Relaxed structures: Ba2SnTiO6

Biaxial strain was applied to Ba2SnTiO6 in the (110) plane. Positive strain is tensile. The atoms and the rest of the lattice relaxed, so that the only stress is the imposed one.

Ba2SnTiO6 (P4/mmm), -1% biaxial strain in the (110) plane, relaxed in PBE (VASP):
{"group": "Cmmm", "cell": {"a": 5.767, "b": 5.86, "c": 8.115}, "sites": [["Ba", "4l", 0, 0.5, 0.2576], ["O", "4e", 0.25, 0.25, 0], ["O", "4f", 0.25, 0.25, 0.5], ["O", "4k", 0, 0, 0.2595], ["Sn", "2a", 0, 0, 0], ["Ti", "2d", 0, 0, 0.5]]}

Ba2SnTiO6 (P4/mmm), -0.5% biaxial strain in the (110) plane, relaxed in PBE (VASP):
{"group": "Cmmm", "cell": {"a": 5.796, "b": 5.842, "c": 8.156}, "sites": [["Ba", "4l", 0, 0.5, 0.2577], ["O", "4e", 0.25, 0.25, 0], ["O", "4f", 0.25, 0.25, 0.5], ["O", "4k", 0, 0, 0.2597], ["Sn", "2a", 0, 0, 0], ["Ti", "2d", 0, 0, 0.5]]}

Ba2SnTiO6 (P4/mmm), +0.5% biaxial strain in the (110) plane, relaxed in PBE (VASP):
{"group": "Cmmm", "cell": {"a": 5.809, "b": 5.855, "c": 8.238}, "sites": [["Ba", "4l", 0, 0.5, 0.2419], ["O", "4e", 0.25, 0.25, 0], ["O", "4f", 0.25, 0.25, 0.5], ["O", "4k", 0, 0, 0.24], ["Sn", "2d", 0, 0, 0.5], ["Ti", "2a", 0, 0, 0]]}

Ba2SnTiO6 (P4/mmm), +1% biaxial strain in the (110) plane, relaxed in PBE (VASP):
{"group": "Cmmm", "cell": {"a": 5.793, "b": 5.884, "c": 8.279}, "sites": [["Ba", "4l", 0, 0.5, 0.2418], ["O", "4e", 0.25, 0.25, 0], ["O", "4f", 0.25, 0.25, 0.5], ["O", "4k", 0, 0, 0.2398], ["Sn", "2d", 0, 0, 0.5], ["Ti", "2a", 0, 0, 0]]}

Ba2SnTiO6 (P4/mmm), +1% biaxial strain in the (110) plane, other dimensions held, relaxed in PBE (VASP):
{"group": "Cmmm", "cell": {"a": 5.825, "b": 5.884, "c": 8.279}, "sites": [["Ba", "4l", 0, 0.5, 0.2417], ["O", "4e", 0.25, 0.25, 0], ["O", "4f", 0.25, 0.25, 0.5], ["O", "4k", 0, 0, 0.2398], ["Sn", "2d", 0, 0, 0.5], ["Ti", "2a", 0, 0, 0]]}
